Relaxed structures: Sn4SSe3

In Sn4SSe3, every Sn atom was replaced by Ge or Pb. Each began in the structure of Sn4SSe3, and the atoms and the lattice relaxed within its symmetry.

Ge4SSe3 (Pm), held on the lattice of Sn4SSe3, relaxed in rev-vdW-DF2 (VASP):
{"group": "Pm", "cell": {"a": 4.42, "b": 4.161, "c": 11.61, "beta": 90.01}, "sites": [["Ge", "1a", 0.114, 0, 0.135], ["Ge", "1a", 0.3944, 0, 0.6453], ["Ge", "1b", 0.6155, 0.5, 0.3602], ["Ge", "1b", 0.8597, 0.5, 0.8651], ["S", "1a", 0.5103, 0, 0.8478], ["Se", "1a", 0.0005, 0, 0.3512], ["Se", "1b", 0.0065, 0.5, 0.6516], ["Se", "1b", 0.499, 0.5, 0.1437]]}
